Relaxed structures: HfTiMoPt

In HfTiMoPt, every Pt atom was replaced by Co or Au. Each began in the structure of HfTiMoPt, and the atoms and the lattice relaxed within its symmetry.

HfTiMoPt (P4mm), relaxed in LDA (VASP):
{"group": "P4mm", "cell": {"a": 3.211, "c": 6.237}, "sites": [["Hf", "1a", 0, 0, 0.9957], ["Mo", "1b", 0.5, 0.5, 0.2559], ["Pt", "1b", 0.5, 0.5, 0.7359], ["Ti", "1a", 0, 0, 0.4809]]}

HfTiMoPt (P4mm), relaxed in r2SCAN+rVV10 (our DFT code):
{"group": "P4mm", "cell": {"a": 3.248, "c": 6.325}, "sites": [["Hf", "1a", 0, 0, 0.9952], ["Mo", "1b", 0.5, 0.5, 0.2561], ["Pt", "1b", 0.5, 0.5, 0.736], ["Ti", "1a", 0, 0, 0.4812]]}

HfTiMoPt (P4mm), relaxed in optB88-vdW (SIESTA):
{"group": "P4mm", "cell": {"a": 3.273, "c": 6.366}, "sites": [["Hf", "1a", 0, 0, 0.9963], ["Mo", "1b", 0.5, 0.5, 0.2559], ["Pt", "1b", 0.5, 0.5, 0.7358], ["Ti", "1a", 0, 0, 0.4805]]}

HfTiMoCo (P4mm), spin-polarized, relaxed in LDA (VASP):
{"group": "P4mm", "cell": {"a": 3.102, "c": 6.145}, "sites": [["Co", "1b", 0.5, 0.5, 0.7343], ["Hf", "1a", 0, 0, 0.9789], ["Mo", "1b", 0.5, 0.5, 0.2571], ["Ti", "1a", 0, 0, 0.4981]]}

HfTiMoCo (P4mm), spin-polarized, relaxed in r2SCAN+rVV10 (our DFT code):
{"group": "P4mm", "cell": {"a": 3.153, "c": 6.288}, "sites": [["Co", "1b", 0.5, 0.5, 0.7326], ["Hf", "1a", 0, 0, 0.982], ["Mo", "1b", 0.5, 0.5, 0.2568], ["Ti", "1a", 0, 0, 0.497]]}

HfTiMoCo (P4mm), spin-polarized, relaxed in optB88-vdW (SIESTA):
{"group": "P4mm", "cell": {"a": 3.163, "c": 6.297}, "sites": [["Co", "1b", 0.5, 0.5, 0.7334], ["Hf", "1a", 0, 0, 0.9805], ["Mo", "1b", 0.5, 0.5, 0.2573], ["Ti", "1a", 0, 0, 0.4972]]}

HfTiMoAu (P4mm), relaxed in PBEsol (our DFT code):
{"group": "P4mm", "cell": {"a": 3.281, "c": 6.351}, "sites": [["Au", "1b", 0.5, 0.5, 0.7325], ["Hf", "1a", 0, 0, 0.0068], ["Mo", "1b", 0.5, 0.5, 0.2562], ["Ti", "1a", 0, 0, 0.4729]]}

HfTiMoAu (P4mm), relaxed in LDA (VASP):
{"group": "P4mm", "cell": {"a": 3.256, "c": 6.283}, "sites": [["Au", "1b", 0.5, 0.5, 0.7331], ["Hf", "1a", 0, 0, 0.0066], ["Mo", "1b", 0.5, 0.5, 0.2558], ["Ti", "1a", 0, 0, 0.4729]]}

HfTiMoAu (P4mm), relaxed in r2SCAN+rVV10 (our DFT code):
{"group": "P4mm", "cell": {"a": 3.297, "c": 6.373}, "sites": [["Au", "1b", 0.5, 0.5, 0.7334], ["Hf", "1a", 0, 0, 0.0062], ["Mo", "1b", 0.5, 0.5, 0.2556], ["Ti", "1a", 0, 0, 0.4733]]}

HfTiMoAu (P4mm), relaxed in HSE06 (our DFT code):
{"group": "P4mm", "cell": {"a": 3.307, "c": 6.411}, "sites": [["Au", "1b", 0.5, 0.5, 0.733], ["Hf", "1a", 0, 0, 0.0079], ["Mo", "1b", 0.5, 0.5, 0.2568], ["Ti", "1a", 0, 0, 0.4708]]}

HfTiMoAu (P4mm), relaxed in optB88-vdW (SIESTA):
{"group": "P4mm", "cell": {"a": 3.309, "c": 6.476}, "sites": [["Au", "1b", 0.5, 0.5, 0.7327], ["Hf", "1a", 0, 0, 0.0089], ["Mo", "1b", 0.5, 0.5, 0.2557], ["Ti", "1a", 0, 0, 0.471]]}

HfTiMoCo (P4mm), held on the lattice of HfTiMoPt, spin-polarized, relaxed in r2SCAN (our DFT code):
{"group": "P4mm", "cell": {"a": 3.259, "c": 6.347}, "sites": [["Co", "1b", 0.5, 0.5, 0.7335], ["Hf", "1a", 0, 0, 0.9846], ["Mo", "1b", 0.5, 0.5, 0.2565], ["Ti", "1a", 0, 0, 0.4938]]}

HfTiMoCo (P4mm), held on the lattice of HfTiMoPt, spin-polarized, relaxed in PBEsol (our DFT code):
{"group": "P4mm", "cell": {"a": 3.236, "c": 6.291}, "sites": [["Co", "1b", 0.5, 0.5, 0.7349], ["Hf", "1a", 0, 0, 0.9825], ["Mo", "1b", 0.5, 0.5, 0.2573], ["Ti", "1a", 0, 0, 0.4937]]}

HfTiMoCo (P4mm), held on the lattice of HfTiMoPt, spin-polarized, relaxed in LDA (VASP):
{"group": "P4mm", "cell": {"a": 3.211, "c": 6.237}, "sites": [["Co", "1b", 0.5, 0.5, 0.7364], ["Hf", "1a", 0, 0, 0.9802], ["Mo", "1b", 0.5, 0.5, 0.2571], ["Ti", "1a", 0, 0, 0.4947]]}

HfTiMoCo (P4mm), held on the lattice of HfTiMoPt, spin-polarized, relaxed in r2SCAN+rVV10 (our DFT code):
{"group": "P4mm", "cell": {"a": 3.248, "c": 6.326}, "sites": [["Co", "1b", 0.5, 0.5, 0.7335], ["Hf", "1a", 0, 0, 0.9842], ["Mo", "1b", 0.5, 0.5, 0.2564], ["Ti", "1a", 0, 0, 0.4942]]}

HfTiMoCo (P4mm), held on the lattice of HfTiMoPt, spin-polarized, relaxed in optB88-vdW (SIESTA):
{"group": "P4mm", "cell": {"a": 3.273, "c": 6.366}, "sites": [["Co", "1b", 0.5, 0.5, 0.7357], ["Hf", "1a", 0, 0, 0.983], ["Mo", "1b", 0.5, 0.5, 0.2571], ["Ti", "1a", 0, 0, 0.4925]]}
